Trigonal Ba2Sc3GaO8 from first principles

Ba2Sc3GaO8 was derived from BaAl2O4 (P6322) by replacing 25% of the Al by Ga in an ordered pattern, then replacing Al by Sc.

Structure relaxed by HSE06 in our DFT code. Also run on that structure: revTPSS (VASP). Relaxed separately: r2SCAN (our DFT code) and the machine-learned potential MACE-MPA-0+D3(BJ).

Computing times, on virtual CPUs of a shared AMD EPYC server
Method | k-points | One run
HSE06 (our DFT code) | 5×5×3 | 2.6 min on 2 CPUs
r2SCAN (our DFT code) | 5×5×3 | 79 s on 1 CPU
revTPSS (VASP) | 5×5×3 | not given
HISS (our DFT code) | 3×3×2 | 93 s on 1 CPU
MACE-MPA-0+D3(BJ) | n/a | under 1 s on 1 CPU
One run is the wall time to compute the 14-atom cell from scratch, at fixed geometry with those k-points, plus any analysis of its bands, orbitals and charges, which differs between methods.

A machine-learned potential finds that this structure, once disturbed, distorts and gains at least 45 meV per atom.

The crystal is trigonal, P3 (No. 143), with a = 5.624 Å, c = 9.412 Å. Its sites are O 1b (1/3, 2/3, 0.248), 1c (2/3, 1/3, 0.753), 3d (0.3319, 0.3461, 0.010), 3d (0.0039, 0.3243, 0.508); Ga 1b (1/3, 2/3, 0.054); Sc 1c (2/3, 1/3, 0.549), 1b (1/3, 2/3, 0.450), 1c (2/3, 1/3, 0.957); Ba 1a (0, 0, 0.219), 1a (0, 0, 0.719). Ba has 3 O at 2.69 to 2.74 Å; Sc has 4 O at 1.90 to 1.98 Å; Ga has 4 O at 1.83 to 1.85 Å.

At 0 K, PBEsol in our DFT code finds it unstable, with imaginary vibration at the zone centre (down to 112i cm⁻¹).

Property | Method and value
Band gap (eV) | HSE06 gives 4.78, r2SCAN gives 3.70, revTPSS gives 3.60
Formation energy (eV/atom) | HSE06 gives −3.027, r2SCAN gives −3.149
Volume per atom (Å³) | HSE06 gives 18.42, r2SCAN gives 17.87, MACE-MPA-0+D3(BJ) gives 17.95
Harmonic-mean electron mass (m_e) | r2SCAN gives 0.511
Highest TO phonon at Γ (cm⁻¹) | MACE-MPA-0+D3(BJ) gives 863

In HSE06 the gap is indirect.